Computed properties of VTaO4 (P-4m2)

VTaO4 was built from ScTaO4 (P-4m2; itself made from HfO2 by substitution) by replacing Sc by V.

How was it computed?
The geometry is from PBE (VASP, 520 eV cutoff) under symmetry constraints. Single-point runs followed with r2SCAN (VASP). Values from the machine-learned potential PET-OMat-S follow a separate relaxation.

Computing times, on virtual CPUs of a shared server
Method | k-points | One run
PBE (VASP) | 7×7×5 | 69 s on 1 CPU
r2SCAN (VASP) | 7×7×5 | 4.5 min on 1 CPU
PET-OMat-S | n/a | under 1 s on 1 CPU
One run is the wall time to compute the 6-atom cell from scratch, at fixed geometry with those k-points, plus any analysis of its bands, orbitals and charges, which differs between methods.

A machine-learned potential finds that this structure, once disturbed, distorts and gains at least 57 meV per atom. Bulk VTaO4 was computed with parallel spins. At its relaxed geometry under PBE, the lower of two antiparallel starts ends within 15 meV per magnetic atom, so the true order is left open.

Where are the atoms?
The crystal is tetragonal, P-4m2 (No. 115), with a = 3.463 Å, c = 5.116 Å. Its sites are O 2g (1/2, 0, 0.299), 2g (0, 1/2, 0.185); V 1c (1/2, 1/2, 1/2); Ta 1a (0, 0, 0). Ta has 8 O at 1.97 to 2.31 Å; V has 8 O at 2.01 to 2.36 Å.

What is known of its stability?
At 0 K, PET-OMat-S finds it unstable, with imaginary vibration at the zone centre (down to 54i cm⁻¹).

What does the calculation predict?
Property | Method and value
Band gap (eV) | PBE gives 0.14, r2SCAN gives 0.88
Formation energy (eV/atom) | PBE gives −2.454
Spin moment per atom (μB) | PBE gives 0.33, r2SCAN gives 0.33
Volume per atom (Å³) | PBE gives 10.23, PET-OMat-S gives 10.33

The PBE gap is so narrow that the bands may be crossed or inverted.

What has been measured?
A sample of this composition has been made, with a cell that fits P42/mnm (quoted by Hiroi, 2015).